Relaxed structures: CaLa2CoO6

In CaLa2CoO6, every Co atom was replaced by Rh or Ir. Each began in the structure of CaLa2CoO6, and the atoms and the lattice relaxed within its symmetry.

CaLa2CoO6 (R-3), spin-polarized, relaxed in GAM (VASP):
{"group": "R-3", "cell": {"a": 5.856, "c": 13.616}, "sites": [["Ca", "3a", 0, 0, 0], ["Co", "3b", 0, 0, 0.5], ["La", "6c", 0, 0, 0.2597], ["O", "18f", 0.0394, 0.4275, 0.2481]]}

CaLa2IrO6 (R-3), spin-polarized, relaxed in GAM (VASP):
{"group": "R-3", "cell": {"a": 5.989, "c": 13.893}, "sites": [["Ca", "3a", 0, 0, 0], ["Ir", "3b", 0, 0, 0.5], ["La", "6c", 0, 0, 0.264], ["O", "18f", 0.033, 0.4127, 0.2503]]}

CaLa2IrO6 (R-3), spin-polarized, relaxed in r2SCAN (our DFT code):
{"group": "R-3", "cell": {"a": 5.927, "c": 13.552}, "sites": [["Ca", "3a", 0, 0, 0], ["Ir", "3b", 0, 0, 0.5], ["La", "6c", 0, 0, 0.2623], ["O", "18f", 0.03, 0.4154, 0.2499]]}

CaLa2IrO6 (R-3), held on the lattice of CaLa2CoO6, spin-polarized, relaxed in PBEsol (our DFT code):
{"group": "R-3", "cell": {"a": 5.725, "c": 13.199}, "sites": [["Ca", "3a", 0, 0, 0], ["Ir", "3b", 0, 0, 0.5], ["La", "6c", 0, 0, 0.2571], ["O", "18f", 0.0219, 0.4154, 0.2487]]}

CaLa2IrO6 (R-3), held on the lattice of CaLa2CoO6, spin-polarized, relaxed in r2SCAN (our DFT code):
{"group": "R-3", "cell": {"a": 5.747, "c": 13.354}, "sites": [["Ca", "3a", 0, 0, 0], ["Ir", "3b", 0, 0, 0.5], ["La", "6c", 0, 0, 0.256], ["O", "18f", 0.0216, 0.416, 0.2482]]}
